Relaxed structures: Si5C3

In Si5C3, every Si atom was replaced by Ge or Sn. Each began in the structure of Si5C3, and the atoms and the lattice relaxed within its symmetry.

Si5C3 (R3m), relaxed in r2SCAN:
{"group": "R3m", "cell": {"a": 3.167, "c": 34.26}, "sites": [["C", "3a", 0, 0, 0.3179], ["C", "3a", 0, 0, 0.3657], ["C", "3a", 0, 0, 0.8785], ["Si", "3a", 0, 0, 0.0508], ["Si", "3a", 0, 0, 0.1189], ["Si", "3a", 0, 0, 0.5629], ["Si", "3a", 0, 0, 0.6321], ["Si", "3a", 0, 0, 0.8233]]}

Si5C3 (R3m), relaxed in HSE06:
{"group": "R3m", "cell": {"a": 3.146, "c": 34.34}, "sites": [["C", "3a", 0, 0, 0.1213], ["C", "3a", 0, 0, 0.6348], ["C", "3a", 0, 0, 0.6819], ["Si", "3a", 0, 0, 0.1762], ["Si", "3a", 0, 0, 0.3677], ["Si", "3a", 0, 0, 0.4368], ["Si", "3a", 0, 0, 0.8817], ["Si", "3a", 0, 0, 0.9496]]}

Ge5C3 (R3m), unstable to distortion according to a learned potential, relaxed in r2SCAN:
{"group": "R3m", "cell": {"a": 3.158, "c": 42.767}, "sites": [["C", "3a", 0, 0, 0.3175], ["C", "3a", 0, 0, 0.3525], ["C", "3a", 0, 0, 0.8918], ["Ge", "3a", 0, 0, 0.0392], ["Ge", "3a", 0, 0, 0.098], ["Ge", "3a", 0, 0, 0.5741], ["Ge", "3a", 0, 0, 0.6322], ["Ge", "3a", 0, 0, 0.8446]]}

Ge5C3 (R3m), unstable to distortion according to a learned potential, relaxed in PBEsol:
{"group": "R3m", "cell": {"a": 3.142, "c": 41.862}, "sites": [["C", "3a", 0, 0, 0.3181], ["C", "3a", 0, 0, 0.3535], ["C", "3a", 0, 0, 0.8898], ["Ge", "3a", 0, 0, 0.0411], ["Ge", "3a", 0, 0, 0.1015], ["Ge", "3a", 0, 0, 0.5726], ["Ge", "3a", 0, 0, 0.6319], ["Ge", "3a", 0, 0, 0.8415]]}

Ge5C3 (R3m), unstable to distortion according to a learned potential, relaxed in HSE06:
{"group": "R3m", "cell": {"a": 3.155, "c": 42.942}, "sites": [["C", "3a", 0, 0, 0.1077], ["C", "3a", 0, 0, 0.6476], ["C", "3a", 0, 0, 0.6827], ["Ge", "3a", 0, 0, 0.1544], ["Ge", "3a", 0, 0, 0.3675], ["Ge", "3a", 0, 0, 0.4253], ["Ge", "3a", 0, 0, 0.903], ["Ge", "3a", 0, 0, 0.9617]]}

Sn5C3 (R3m), unstable to distortion according to a learned potential, relaxed in PBEsol:
{"group": "R3m", "cell": {"a": 3.456, "c": 46.374}, "sites": [["C", "3a", 0, 0, 0.3211], ["C", "3a", 0, 0, 0.3522], ["C", "3a", 0, 0, 0.8877], ["Sn", "3a", 0, 0, 0.0413], ["Sn", "3a", 0, 0, 0.1042], ["Sn", "3a", 0, 0, 0.5708], ["Sn", "3a", 0, 0, 0.6331], ["Sn", "3a", 0, 0, 0.8396]]}

Sn5C3 (R3m), unstable to distortion according to a learned potential, relaxed in HSE06:
{"group": "R3m", "cell": {"a": 3.47, "c": 46.961}, "sites": [["C", "3a", 0, 0, 0.1107], ["C", "3a", 0, 0, 0.6485], ["C", "3a", 0, 0, 0.6794], ["Sn", "3a", 0, 0, 0.1583], ["Sn", "3a", 0, 0, 0.3666], ["Sn", "3a", 0, 0, 0.4282], ["Sn", "3a", 0, 0, 0.8981], ["Sn", "3a", 0, 0, 0.9602]]}

Ge5C3 (R3m), held on the lattice of Si5C3, relaxed in r2SCAN:
{"group": "R3m", "cell": {"a": 3.167, "c": 34.261}, "sites": [["C", "3a", 0, 0, 0.3193], ["C", "3a", 0, 0, 0.3643], ["C", "3a", 0, 0, 0.8788], ["Ge", "3a", 0, 0, 0.0505], ["Ge", "3a", 0, 0, 0.1174], ["Ge", "3a", 0, 0, 0.5641], ["Ge", "3a", 0, 0, 0.6324], ["Ge", "3a", 0, 0, 0.8231]]}

Ge5C3 (R3m), held on the lattice of Si5C3, relaxed in PBEsol:
{"group": "R3m", "cell": {"a": 3.118, "c": 34.735}, "sites": [["C", "3a", 0, 0, 0.3192], ["C", "3a", 0, 0, 0.363], ["C", "3a", 0, 0, 0.8804], ["Ge", "3a", 0, 0, 0.0491], ["Ge", "3a", 0, 0, 0.1149], ["Ge", "3a", 0, 0, 0.5656], ["Ge", "3a", 0, 0, 0.6323], ["Ge", "3a", 0, 0, 0.8255]]}

Ge5C3 (R3m), held on the lattice of Si5C3, relaxed in HSE06:
{"group": "R3m", "cell": {"a": 3.146, "c": 34.339}, "sites": [["C", "3a", 0, 0, 0.3192], ["C", "3a", 0, 0, 0.3638], ["C", "3a", 0, 0, 0.8795], ["Ge", "3a", 0, 0, 0.0497], ["Ge", "3a", 0, 0, 0.1164], ["Ge", "3a", 0, 0, 0.5647], ["Ge", "3a", 0, 0, 0.6325], ["Ge", "3a", 0, 0, 0.8242]]}
